Relaxed structures from a DFT study of Ce on Si's site in Si3N4 (P31c)

They can include metastable forms and reference structures, such as a clean host or a free molecule. Learned potentials proposed many of the starting structures, and made any amorphous part.

A periodic cell (CeN96Si71, charge -2, atomic moments summing to 1.5 μB), relaxed in r2SCAN:
168
Lattice="0 13.4278 0 11.6288 6.7139 0 -3.8763 6.7139 -11.2395" pbc="T T T"
Si 3.656 12.818 -11.23
Ce 4.404 15.839 -11.189
Si 2.512 23.571 -11.226
N 5.315 13.361 -11.065
N -2.676 8.844 -11.01
N 1.258 11.327 -11.015
N -2.461 13.527 -10.977
N 1.253 15.575 -11.017
N -2.631 17.995 -11.015
N 4.964 18.132 -10.982
N 1.43 20.105 -11.024
N 5.079 22.275 -11.012
N 2.711 9.339 -9.695
N -1.699 11.128 -9.738
N 2.857 13.111 -9.691
N -1.136 16.061 -9.711
N 2.163 17.821 -9.687
N -1.023 19.824 -9.709
N 6.73 19.837 -9.713
N 6.065 24.541 -9.712
Si 1.309 12.306 -9.589
Si -1.646 12.855 -9.62
Si 6.135 12.859 -9.602
N 0.005 13.435 -9.589
N 7.759 13.416 -9.613
Si 0.323 15.131 -9.593
Si 7.962 15.17 -9.635
N 6.454 15.859 -9.579
Si -2.566 19.023 -9.613
Si 5.207 19.009 -9.609
Si 2.262 19.572 -9.59
Si 4.186 21.845 -9.585
N 3.871 20.167 -9.533
N -0.011 8.956 -8.756
N 3.864 15.679 -8.65
N 7.755 22.381 -8.744
Si -1.385 9.991 -8.482
Si 7.533 20.682 -8.456
Si -0.232 7.271 -8.438
Si 1.555 9.603 -8.431
Si 3.657 13.959 -8.394
Si -2.303 16.318 -8.445
Si 2.497 16.72 -8.379
Si 6.406 23.417 -8.435
Si 5.501 16.33 -8.331
N -2.653 8.834 -8.241
N 1.206 11.292 -8.206
N 5.282 13.407 -8.192
N -2.451 13.451 -8.212
N 1.237 15.54 -8.194
N -2.667 18.005 -8.226
N 5.095 18.02 -8.17
N 1.413 20.168 -8.211
N 5.12 22.275 -8.203
N -1.038 7.032 -6.906
N 2.175 9.03 -6.899
N -1.173 10.799 -6.925
N 6.595 10.81 -6.901
N 2.835 13.72 -6.878
N -1.685 15.747 -6.915
N 2.707 17.546 -6.867
N 6.728 20.454 -6.904
Si 2.242 7.295 -6.787
Si 0.295 11.717 -6.792
Si 8.066 11.735 -6.807
N -0.007 13.422 -6.781
N 7.741 13.431 -6.802
Si -1.637 14.01 -6.799
Si 6.112 14 -6.777
Si 1.306 14.545 -6.77
Si 9.05 14.564 -6.825
N 6.012 15.73 -6.782
Si 4.195 18.454 -6.77
N 3.875 20.155 -6.758
Si 5.199 21.268 -6.792
N 0.003 17.921 -5.957
N 3.874 11.182 -5.93
N 7.74 17.901 -5.912
Si -0.225 6.178 -5.629
Si 2.519 10.154 -5.625
Si 5.453 10.539 -5.621
Si 3.649 12.865 -5.605
Si -1.348 16.884 -5.647
Si 6.388 16.873 -5.563
Si 9.319 17.232 -5.647
Si 1.559 17.257 -5.599
Si 7.521 19.594 -5.624
N 1.422 6.698 -5.4
N 5.096 8.851 -5.402
N 1.24 11.314 -5.407
N 9.005 11.333 -5.432
N 5.294 13.381 -5.394
N 1.204 15.566 -5.398
N 8.94 15.554 -5.419
N 5.111 18.037 -5.372
N 9.168 20.115 -5.417
N -1.159 2.643 -4.138
N -1.024 6.422 -4.1
N 2.726 9.329 -4.101
N 6.072 11.104 -4.087
N 2.84 13.115 -4.081
N 2.175 17.831 -4.073
N 9.982 17.789 -4.136
N 6.71 19.86 -4.093
Si 2.239 6.139 -3.966
N 3.871 6.718 -3.964
Si 4.198 8.414 -3.981
Si 1.304 12.304 -3.974
Si 9.074 12.312 -3.997
Si 6.123 12.843 -3.969
N -0.018 13.424 -3.982
N 7.748 13.431 -3.998
Si 0.29 15.137 -3.968
Si 8.065 15.129 -3.978
N 6.601 16.061 -4.041
Si 5.189 19.032 -3.96
Si 9.992 19.517 -4.013
N 0.012 8.939 -3.14
N 3.88 15.672 -3.148
N 7.785 8.942 -3.038
Si 7.56 7.234 -2.803
Si -0.225 7.253 -2.795
Si 1.581 9.583 -2.824
Si 9.411 9.621 -2.771
Si 6.425 9.984 -2.805
Si 3.639 13.992 -2.806
Si 5.437 16.33 -2.791
Si 2.52 16.695 -2.794
Si 10.292 16.686 -2.832
N 1.432 6.758 -2.59
N 5.132 8.824 -2.594
N 1.219 11.266 -2.607
N 8.959 11.312 -2.627
N 5.285 13.449 -2.594
N 1.269 15.509 -2.613
N 9 15.555 -2.605
N 5.096 18.021 -2.575
N 9.127 19.967 -2.619
N 10.103 8.845 -1.475
N 2.75 4.044 -1.266
N 6.734 7.015 -1.251
Si 10.047 7.203 -1.29
N 2.216 9.034 -1.294
N 6.582 10.838 -1.282
N 2.846 13.752 -1.272
N 10.598 13.779 -1.274
N 6.024 15.745 -1.258
N 10.482 17.489 -1.286
Si 4.17 4.996 -1.154
N 3.874 6.71 -1.155
Si 5.183 7.829 -1.173
Si 0.336 11.681 -1.172
Si 8.118 11.779 -1.176
N 0.041 13.353 -1.184
N 7.739 13.481 -1.219
Si 6.117 14.012 -1.175
Si 9.074 14.564 -1.172
Si 2.234 7.296 -1.144
Si 1.282 14.564 -1.149
N 0.078 4.579 -0.516
N 3.858 11.202 -0.324
N 7.753 17.867 -0.314
Si 1.451 3.844 -0.049
Si 2.525 10.149 -0.007
Si 5.422 10.581 -0.009
Si 11.415 12.815 -0.033
Si 3.65 12.896 -0.005
Si 9.338 17.235 -0.001

A periodic cell (CeN96Si71, charge -3, atomic moments summing to 1.9 μB), relaxed in r2SCAN:
168
Lattice="0 13.4278 0 11.6288 6.7139 0 -3.8763 6.7139 -11.2395" pbc="T T T"
Si 3.667 12.822 -11.215
Si 1.555 17.299 -11.238
Si 2.512 23.568 -11.227
Si 5.464 23.95 -11.236
N 5.338 13.322 -11.069
N -2.662 8.842 -11.011
N 1.247 11.311 -11.013
N -2.458 13.528 -10.98
N 1.246 15.579 -11.001
N -2.63 17.993 -11.019
N 4.944 18.096 -10.973
N 1.429 20.115 -11.024
N 5.085 22.272 -11.013
N 2.71 9.331 -9.696
N -1.7 11.126 -9.74
N 2.85 13.077 -9.675
N -1.145 16.055 -9.709
N 2.135 17.837 -9.666
N -1.02 19.82 -9.71
N 6.726 19.827 -9.717
N 6.077 24.532 -9.706
Si 1.303 12.293 -9.59
Si -1.646 12.853 -9.625
Si 6.144 12.854 -9.604
N 0.003 13.43 -9.586
N 7.769 13.409 -9.611
Si 0.318 15.128 -9.589
Si 7.961 15.166 -9.641
N 6.462 15.844 -9.594
Si -2.561 19.018 -9.615
Si 5.197 18.988 -9.623
Si 2.259 19.576 -9.59
Si 4.188 21.839 -9.59
N 3.87 20.165 -9.535
N -0.012 8.952 -8.757
N 3.849 15.672 -8.672
N 7.752 22.371 -8.74
Si -1.385 9.988 -8.485
Si 7.529 20.67 -8.46
Si -0.233 7.269 -8.44
Si 1.554 9.597 -8.433
Si 3.655 13.958 -8.41
Si -2.308 16.312 -8.445
Si 5.484 16.32 -8.379
Si 2.495 16.717 -8.386
Si 6.406 23.409 -8.432
N -2.649 8.829 -8.244
N 1.197 11.282 -8.205
N -2.453 13.445 -8.215
N 5.28 13.403 -8.197
N 1.229 15.541 -8.189
N -2.668 17.999 -8.227
N 5.089 18.012 -8.176
N 1.412 20.176 -8.209
N 5.119 22.268 -8.205
N -1.039 7.028 -6.908
N 2.176 9.028 -6.9
N -1.175 10.795 -6.926
N 6.597 10.801 -6.898
N 2.838 13.717 -6.88
N -1.689 15.743 -6.914
N 2.708 17.537 -6.867
N 6.728 20.446 -6.905
Si 2.244 7.293 -6.788
Si 0.293 11.714 -6.794
Si 8.064 11.734 -6.809
N -0.007 13.42 -6.782
N 7.738 13.43 -6.806
Si -1.637 14.006 -6.801
Si 6.106 14.004 -6.786
Si 1.31 14.542 -6.771
Si 9.047 14.56 -6.83
N 5.997 15.731 -6.803
Si 4.196 18.445 -6.776
N 3.874 20.147 -6.763
Si 5.197 21.26 -6.796
N 0.005 17.918 -5.961
N 3.877 11.178 -5.929
N 7.739 17.896 -5.917
Si -0.224 6.176 -5.631
Si 2.518 10.154 -5.628
Si 5.457 10.531 -5.613
Si 3.654 12.863 -5.609
Si -1.349 16.884 -5.647
Si 6.382 16.867 -5.581
Si 9.317 17.228 -5.65
Si 1.56 17.251 -5.602
Si 7.523 19.59 -5.622
N 1.423 6.695 -5.402
N 5.09 8.843 -5.409
N 1.241 11.315 -5.41
N 9.008 11.337 -5.438
N 5.298 13.375 -5.397
N 8.939 15.55 -5.423
N 1.203 15.562 -5.397
N 5.114 18.038 -5.375
N 9.173 20.106 -5.421
N -1.159 2.648 -4.14
N -1.02 6.424 -4.103
N 2.716 9.324 -4.108
N 6.077 11.089 -4.082
N 2.844 13.113 -4.082
N 6.599 16.06 -4.053
N 2.173 17.828 -4.076
N 9.987 17.781 -4.142
N 6.72 19.858 -4.092
Si 2.241 6.134 -3.968
N 3.871 6.711 -3.973
Si 4.189 8.409 -3.988
Si 1.308 12.305 -3.976
Si 9.075 12.315 -4
Si 6.126 12.827 -3.969
N -0.013 13.423 -3.987
N 7.747 13.43 -4.004
Si 0.286 15.139 -3.964
Si 8.062 15.127 -3.982
Si 5.198 19.034 -3.96
Si 9.999 19.512 -4.015
N 0.012 8.937 -3.143
N 3.884 15.67 -3.149
N 7.791 8.934 -3.004
Si 7.578 7.218 -2.78
Si -0.219 7.252 -2.795
Si 1.58 9.583 -2.825
Si 9.419 9.631 -2.755
Si 6.416 9.966 -2.768
Si 3.643 13.991 -2.807
Si 5.441 16.328 -2.794
Si 2.526 16.695 -2.795
Si 10.292 16.683 -2.831
N 1.439 6.759 -2.592
N 5.109 8.824 -2.607
N 1.217 11.266 -2.609
N 8.967 11.321 -2.633
N 5.288 13.449 -2.599
N 1.277 15.508 -2.617
N 8.999 15.552 -2.609
N 5.097 18.017 -2.58
N 9.145 19.953 -2.623
N 10.146 8.86 -1.483
N 2.756 4.051 -1.272
N 6.718 6.935 -1.267
Si 10.036 7.224 -1.282
N 2.213 9.036 -1.295
N 6.547 10.896 -1.294
N 2.847 13.749 -1.275
N 10.604 13.78 -1.276
N 6.032 15.74 -1.263
N 10.486 17.481 -1.286
Si 4.178 5.01 -1.158
N 3.891 6.725 -1.154
Si 5.234 7.855 -1.173
Si 0.332 11.686 -1.173
Si 8.119 11.755 -1.17
N 0.039 13.355 -1.186
N 7.749 13.474 -1.218
Si 6.127 14.003 -1.178
Si 1.278 14.563 -1.152
Si 9.076 14.56 -1.173
Si 2.251 7.297 -1.145
N 0.088 4.582 -0.526
N 3.859 11.201 -0.316
N 7.755 17.86 -0.296
Si 1.456 3.842 -0.055
Ce 8.129 9.056 -0.071
Si 2.528 10.147 -0.006
Si 11.417 12.812 -0.037
Si 3.653 12.894 -0.007

A periodic cell (CeN96Si71, charge -1, atomic moments summing to 0.9 μB), relaxed in r2SCAN:
168
Lattice="0 13.4278 0 11.6288 6.7139 0 -3.8763 6.7139 -11.2395" pbc="T T T"
Si 2.511 23.571 -11.228
N 5.29 13.393 -11.055
N -2.691 8.844 -11.009
N 1.271 11.342 -11.02
N -2.462 13.518 -10.982
N 1.262 15.571 -11.016
Ce 4.483 15.897 -11.038
N -2.629 18.002 -11.021
N 4.96 18.131 -11.011
N 1.434 20.092 -11.026
N 5.079 22.274 -11.013
N 2.711 9.337 -9.699
N -1.706 11.124 -9.739
N 2.864 13.136 -9.704
N -1.136 16.064 -9.713
N 2.187 17.805 -9.691
N -1.024 19.819 -9.711
N 6.73 19.83 -9.722
N 6.058 24.542 -9.717
Si 1.309 12.316 -9.592
Si -1.648 12.852 -9.622
Si 6.13 12.853 -9.597
N 0.004 13.438 -9.591
N 7.75 13.412 -9.614
Si 0.319 15.131 -9.593
Si 7.964 15.163 -9.629
N 6.445 15.865 -9.564
Si -2.567 19.022 -9.61
Si 5.21 19.009 -9.618
Si 2.264 19.565 -9.589
Si 4.186 21.842 -9.586
N 3.873 20.161 -9.543
N -0.011 8.952 -8.758
N 7.75 22.379 -8.751
N 3.869 15.66 -8.628
Si -1.386 9.987 -8.484
Si 7.529 20.678 -8.462
Si -0.232 7.267 -8.44
Si 1.555 9.603 -8.433
Si 3.651 13.936 -8.366
Si -2.307 16.314 -8.448
Si 2.494 16.712 -8.367
Si 6.403 23.415 -8.435
Si 5.509 16.33 -8.287
N -2.657 8.829 -8.239
N 1.214 11.296 -8.213
N -2.455 13.449 -8.217
N 5.28 13.401 -8.185
N 1.235 15.537 -8.194
N -2.672 18.001 -8.226
N 5.087 18.014 -8.179
N 1.413 20.158 -8.213
N 5.116 22.273 -8.205
N -1.039 7.026 -6.908
N 2.172 9.025 -6.902
N -1.172 10.794 -6.928
N 6.591 10.808 -6.901
N 2.823 13.706 -6.868
N -1.686 15.742 -6.918
N 2.707 17.543 -6.868
N 6.723 20.449 -6.911
Si 2.239 7.291 -6.787
Si 0.295 11.715 -6.798
Si 8.065 11.728 -6.805
N -0.014 13.42 -6.782
N 7.742 13.424 -6.799
Si -1.644 14.005 -6.803
Si 6.114 13.986 -6.766
Si 1.297 14.54 -6.77
Si 9.051 14.558 -6.821
N 6.019 15.718 -6.765
Si 4.193 18.455 -6.77
N 3.872 20.151 -6.764
Si 5.196 21.266 -6.793
N 0 17.912 -5.954
N 3.871 11.176 -5.931
N 7.737 17.894 -5.912
Si 9.319 17.227 -5.651
Si -0.23 6.172 -5.628
Si 2.514 10.148 -5.627
Si 5.449 10.534 -5.624
Si 3.643 12.854 -5.595
Si -1.35 16.876 -5.649
Si 6.39 16.869 -5.553
Si 1.559 17.256 -5.597
Si 7.518 19.588 -5.635
N 1.417 6.691 -5.402
N 5.094 8.846 -5.401
N 1.237 11.31 -5.412
N 8.999 11.318 -5.427
N 5.286 13.376 -5.389
N 8.936 15.55 -5.417
N 1.203 15.562 -5.399
N 5.109 18.03 -5.375
N 9.162 20.113 -5.42
N -1.157 2.628 -4.135
N -1.032 6.406 -4.096
N 2.722 9.325 -4.102
N 6.063 11.104 -4.086
N 2.835 13.111 -4.075
N 2.171 17.828 -4.073
N 9.982 17.786 -4.141
N 6.701 19.846 -4.103
Si 2.233 6.135 -3.966
N 3.865 6.716 -3.967
Si 4.191 8.41 -3.984
Si 1.302 12.295 -3.978
Si 9.067 12.3 -3.995
Si 6.118 12.841 -3.968
N -0.02 13.416 -3.983
N 7.745 13.424 -3.991
Si 0.298 15.124 -3.973
Si 8.064 15.125 -3.975
N 6.599 16.057 -4.035
Si 5.178 19.025 -3.963
Si 9.99 19.511 -4.024
N 0.007 8.933 -3.139
N 7.766 8.931 -3.118
N 3.874 15.667 -3.146
Si -0.229 7.247 -2.797
Si 7.551 7.231 -2.834
Si 1.577 9.578 -2.826
Si 9.374 9.596 -2.82
Si 6.42 9.972 -2.827
Si 3.636 13.988 -2.805
Si 5.43 16.327 -2.79
Si 2.515 16.694 -2.793
Si 10.292 16.686 -2.836
N 1.429 6.756 -2.591
N 5.126 8.823 -2.594
N 1.215 11.263 -2.607
N 8.935 11.287 -2.623
N 5.281 13.442 -2.591
N 1.253 15.511 -2.606
N 8.999 15.559 -2.604
N 5.094 18.018 -2.576
N 9.124 19.973 -2.629
N 9.945 8.833 -1.437
N 2.748 4.042 -1.265
N 6.758 7.054 -1.255
Si 10.04 7.178 -1.294
N 2.217 9.034 -1.296
N 6.617 10.788 -1.273
N 2.843 13.745 -1.269
N 10.59 13.765 -1.278
N 6.014 15.748 -1.253
N 10.479 17.498 -1.29
Si 4.167 4.993 -1.156
N 3.875 6.709 -1.157
Si 5.18 7.829 -1.177
Si 0.335 11.683 -1.176
Si 8.096 11.82 -1.194
N 0.032 13.363 -1.189
N 7.73 13.497 -1.224
Si 6.103 14.021 -1.174
Si 9.079 14.571 -1.175
Si 2.232 7.295 -1.147
Si 1.29 14.564 -1.145
N 0.061 4.564 -0.517
N 3.864 11.197 -0.33
N 7.756 17.865 -0.324
Si 1.448 3.846 -0.052
Si 7.521 6.092 -0.007
Si 2.523 10.148 -0.009
Si 5.421 10.574 -0.007
Si 11.419 12.808 -0.041
Si 3.65 12.89 -0.003
Si 9.34 17.228 -0.006

A periodic cell (CeN96Si71, charge +1, atomic moments summing to 0.8 μB), relaxed in r2SCAN:
168
Lattice="0 13.4278 0 11.6288 6.7139 0 -3.8763 6.7139 -11.2395" pbc="T T T"
Si -2.154 10.547 -11.215
Si 7.576 19.768 -11.201
N 5.297 13.36 -11.051
N -2.771 8.899 -11.05
N 1.261 11.32 -11.027
N -2.412 13.561 -10.962
N 1.211 15.556 -11.032
N -2.62 17.994 -11.025
N 4.988 18.149 -11.013
N 1.416 20.117 -11.028
N 5.069 22.265 -11.026
N 2.714 9.342 -9.712
N -1.618 11.12 -9.691
N 2.853 13.117 -9.715
N -1.149 16.042 -9.726
N 2.186 17.822 -9.723
N -1.035 19.832 -9.717
N 6.722 19.839 -9.703
N 6.067 24.522 -9.721
Si 1.327 12.298 -9.594
Si 6.124 12.828 -9.608
Si -1.601 12.868 -9.578
N 0.022 13.43 -9.587
N 7.763 13.394 -9.612
Si 0.325 15.13 -9.602
Si -2.553 18.993 -9.606
Si 5.161 19.046 -9.585
Si 2.237 19.559 -9.6
N 3.85 20.169 -9.564
Si 4.177 21.852 -9.591
Si 8.066 15.088 -9.536
N 6.606 15.942 -9.55
N 0.011 8.932 -8.756
N 7.749 22.361 -8.756
N 3.872 15.659 -8.745
Si -2.308 16.303 -8.464
Si -0.223 7.246 -8.43
Si 1.576 9.594 -8.435
Si -1.317 9.973 -8.416
Si 3.657 13.97 -8.436
Si 5.436 16.305 -8.382
Si 2.523 16.697 -8.439
Si 7.531 20.682 -8.416
Si 6.4 23.4 -8.438
N -2.583 8.802 -8.209
N 1.205 11.28 -8.216
N -2.46 13.422 -8.207
N 5.297 13.431 -8.225
N 1.246 15.538 -8.215
N -2.667 17.988 -8.219
N 5.083 18.006 -8.212
N 1.411 20.137 -8.208
N 5.121 22.248 -8.214
N -1.029 6.997 -6.896
N 2.183 9.011 -6.908
N -1.159 10.789 -6.897
N 6.588 10.792 -6.907
N 2.846 13.718 -6.907
N -1.687 15.723 -6.947
N 2.71 17.512 -6.906
N 6.712 20.427 -6.906
Si 2.239 7.277 -6.79
Si 0.312 11.714 -6.791
Si 8.055 11.711 -6.8
N -0.003 13.415 -6.786
N 7.745 13.412 -6.799
Si -1.632 13.994 -6.797
Si 6.11 13.987 -6.79
Si 1.318 14.538 -6.797
Si 9.072 14.519 -6.785
N 6.011 15.714 -6.846
Si 4.181 18.426 -6.792
N 3.869 20.126 -6.78
Si 5.182 21.249 -6.792
N 0.011 17.896 -5.965
N 3.865 11.175 -5.946
N 7.738 17.861 -5.938
Si -1.34 16.868 -5.705
Si -0.219 6.147 -5.623
Si 2.518 10.139 -5.635
Si 5.435 10.521 -5.638
Si 3.644 12.86 -5.628
Si 6.38 16.835 -5.6
Si 1.574 17.233 -5.629
Si 9.312 17.203 -5.642
Si 7.511 19.549 -5.646
N 1.414 6.684 -5.397
N 5.072 8.833 -5.41
N 1.241 11.3 -5.41
N 8.997 11.29 -5.417
N 5.291 13.376 -5.408
N 1.215 15.544 -5.404
N 8.949 15.524 -5.406
N 5.095 17.987 -5.407
N 9.156 20.09 -5.43
N -1.188 16.014 -4.208
N -1.021 6.369 -4.075
N 2.707 9.309 -4.112
N 6.043 11.095 -4.101
N 2.829 13.11 -4.094
N 6.584 16.009 -4.077
N 2.166 17.811 -4.085
N 9.974 17.762 -4.136
N 6.676 19.791 -4.136
Si 2.23 6.118 -3.975
N 3.856 6.686 -3.978
Si 4.17 8.385 -3.997
Si 1.302 12.288 -3.987
Si 9.079 12.266 -3.982
Si 6.109 12.825 -3.984
N -0.032 13.404 -3.974
N 7.753 13.381 -3.975
Si 0.281 15.107 -4.008
Si 8.057 15.094 -3.981
Si 5.16 18.986 -4.003
Si 9.983 19.482 -4.045
N 7.636 8.869 -3.284
N 0.006 8.927 -3.131
Si 9.189 9.502 -3.058
N 3.857 15.641 -3.147
Si 7.474 7.18 -2.858
Si 6.342 9.944 -2.851
Si -0.218 7.249 -2.81
Si 1.577 9.587 -2.836
Si 3.643 13.958 -2.822
Si 5.433 16.296 -2.817
Si 2.515 16.674 -2.827
Si 10.28 16.668 -2.83
N 9.059 19.902 -2.661
N 1.424 6.717 -2.574
N 5.071 8.803 -2.595
N 8.973 11.196 -2.587
N 1.211 11.268 -2.608
N 5.282 13.432 -2.598
N 8.992 15.526 -2.606
N 1.179 15.557 -2.587
N 5.095 17.987 -2.611
N 9.778 8.65 -1.697
N 2.8 4.026 -1.285
N 6.716 7.006 -1.296
Si 9.947 7.019 -1.288
N 2.209 9.03 -1.308
N 6.573 10.766 -1.32
N 2.828 13.743 -1.276
N 10.594 13.761 -1.272
N 6.033 15.738 -1.277
N 10.469 17.498 -1.293
Si 4.231 5.002 -1.186
N 3.88 6.691 -1.166
Si 2.273 7.309 -1.18
Si 5.186 7.824 -1.173
Si 0.334 11.667 -1.173
Si 7.998 11.737 -1.196
N -0.005 13.361 -1.182
N 7.724 13.44 -1.218
Si 6.098 14.01 -1.178
Si 1.283 14.525 -1.186
Si 9.044 14.553 -1.177
N 0.325 4.755 -0.401
Ce 10.418 10.065 -0.358
N 3.88 11.191 -0.329
N 7.75 17.886 -0.328
Si 7.512 6.14 -0.009
Si 2.544 10.141 -0.02
Si 5.446 10.528 -0.013
Si 3.651 12.874 -0.006
Si 6.399 16.859 -0.005
Si 9.32 17.233 -0.01

A periodic cell (CeN48Si35), relaxed in r2SCAN:
84
Lattice="3.8763 -6.7139 5.6197 -7.7525 0 5.6197 -3.8763 -6.7139 -5.6197" pbc="T T T"
N -3.849 -6.719 -3.999
N -2.654 -8.851 -2.622
N -6.319 -6.732 -2.566
N -2.643 -4.557 -2.619
N -1.702 -11.296 -1.42
N -4.956 -9.37 -1.27
N -1.017 -6.367 -1.291
N -1.129 -2.635 -1.297
Si -3.508 -8.317 -1.217
N -3.863 -6.649 -1.212
N -8.761 -6.4 -1.248
Si -2.529 -5.549 -1.2
N -5.595 -4.411 -1.152
Si -5.492 -6.138 -1.148
Si -0.183 -7.314 -0.055
Si -6.175 -9.574 -0.011
Si -7.946 -7.263 0.016
Si -2.259 -2.912 -0.014
Si -5.2 -3.269 0.063
Ce -3.112 -10.931 0.206
N -2.764 -8.753 0.226
N -6.289 -6.778 0.226
N -2.64 -4.579 0.22
N -5.516 -9.053 1.531
N -8.744 -7.035 1.535
N -1.01 -7.02 1.499
N -1.655 -2.309 1.517
Si 0.26 -11.694 1.614
Si -10.285 -7.83 1.623
Si -2.516 -7.838 1.63
Si -3.526 -5.016 1.647
N -4.989 -4.085 1.567
Si -1.591 -0.572 1.65
N -1.289 -10.989 1.659
Si -5.46 -7.295 1.662
N -3.845 -6.703 1.678
N -3.843 -11.185 2.545
N -7.726 -4.479 2.485
N 0.049 -4.49 2.475
Si -7.947 -6.168 2.815
Si -0.175 -6.198 2.754
Si -6.159 -3.834 2.81
Si 1.641 -3.822 2.766
Si -1.297 -3.451 2.778
Si -9.092 -3.439 2.756
Si -4.078 -12.912 2.863
Si -5.24 -10.145 2.863
N -6.473 -11.341 3.03
Si -2.226 -10.516 2.96
N 1.408 -6.856 2.994
N -6.293 -6.68 3.025
N -2.586 -4.591 3.025
N -6.498 -2.142 3.021
N -2.611 -8.833 3.057
Si 2.303 -6.264 4.33
N -5.52 -4.391 4.329
N -4.977 -9.361 4.36
N -0.952 -6.356 4.357
Si -2.531 -5.587 4.437
Si -7.399 -1.741 4.44
Si -6.438 -12.3 4.484
Si -3.54 -8.414 4.47
N -3.842 -6.706 4.468
Si -5.484 -6.123 4.461
N -7.665 -8.863 5.122
N 0.035 -8.977 5.307
N -3.85 -2.229 5.272
Si -6.266 -9.584 5.578
Si -0.212 -7.32 5.612
Si -5.197 -3.268 5.595
N -6.547 -11.294 5.845
N -2.571 -8.789 5.847
N 1.435 -6.717 5.819
N -2.57 -4.573 5.841
N -6.472 -2.126 5.827
N -6.307 -6.639 5.857
N -5.512 -9.042 7.094
N -4.962 -4.066 7.118
Si -5.489 -7.325 7.203
N -0.991 -6.995 7.153
Si -2.54 -7.821 7.276
N -3.854 -6.705 7.262
Si -3.521 -5.012 7.258
N -3.828 -6.768 10.054

A periodic cell (CeN48Si35, charge +2), relaxed in r2SCAN:
84
Lattice="3.8763 -6.7139 5.6197 -7.7525 0 5.6197 -3.8763 -6.7139 -5.6197" pbc="T T T"
N -3.887 -6.671 -4.023
N -2.709 -8.682 -2.628
N -6.348 -6.698 -2.587
N -2.667 -4.515 -2.596
N -8.776 -6.39 -1.268
N -1.096 -6.412 -1.327
N -1.237 -2.33 -1.306
N -4.953 -9.311 -1.212
Si -3.54 -8.231 -1.171
N -3.918 -6.582 -1.202
Si -5.542 -6.096 -1.155
Si -2.573 -5.526 -1.198
N -5.651 -4.379 -1.168
N -1.11 -10.201 -1.085
Si -0.413 -7.443 -0.104
Si -6.18 -9.569 0.012
Si -7.955 -7.248 -0.003
Ce -2.836 -10.9 0.056
Si -5.252 -3.282 0.076
Si -2.304 -2.899 0.08
N -2.687 -8.621 0.225
N -6.316 -6.745 0.213
N -2.596 -4.568 0.232
N -5.551 -9.018 1.541
N -8.777 -6.97 1.496
N -0.996 -7.004 1.533
Si 0.249 -11.671 1.624
Si -10.313 -7.749 1.598
Si -5.486 -7.263 1.64
N -4.994 -4.091 1.584
N -1.604 -2.329 1.565
N -1.263 -10.911 1.662
Si -2.549 -7.786 1.68
N -3.868 -6.661 1.703
Si -3.507 -4.994 1.668
Si -1.596 -0.583 1.689
N -3.848 -11.165 2.446
N -7.774 -4.421 2.582
Si -9.152 -3.401 2.737
Si -4.109 -12.879 2.836
Si -5.24 -10.144 2.813
Si -0.159 -6.159 2.819
Si -7.998 -6.139 2.802
N 0.255 -4.427 2.831
Si -6.152 -3.858 2.843
Si -2.264 -10.483 2.94
Si 1.85 -3.54 2.913
Si -1.212 -3.426 2.875
N -6.475 -11.353 3.019
N 1.436 -6.804 2.962
N -6.347 -6.644 2.982
N -2.494 -4.607 3.017
N -6.47 -2.158 3.016
N -2.653 -8.81 3.07
N -5.031 -9.36 4.335
Si 2.294 -7.168 4.343
N -0.983 -6.398 4.372
Si -5.545 -6.171 4.432
N -5.562 -4.424 4.392
Si -6.455 -12.308 4.464
Si -3.58 -8.408 4.473
N -3.888 -6.703 4.471
Si -2.549 -5.594 4.45
Si -7.246 -1.739 4.45
N -7.891 -9.127 4.891
N -3.861 -2.226 5.288
N 0.002 -8.989 5.358
Si -6.283 -9.653 5.515
Si -0.28 -7.332 5.643
Si -5.176 -3.289 5.641
N -6.434 -6.912 5.714
N -6.559 -11.319 5.84
N 1.428 -6.802 5.797
N -2.619 -4.571 5.839
N -2.624 -8.806 5.857
N -6.466 -2.152 5.868
N -5.649 -9.054 7.064
Si -5.549 -7.339 7.122
N -1.039 -6.987 7.159
N -3.913 -6.728 7.235
N -4.95 -4.041 7.195
Si -2.572 -7.826 7.266
Si -3.533 -5.032 7.263
N -3.813 -6.809 10.043
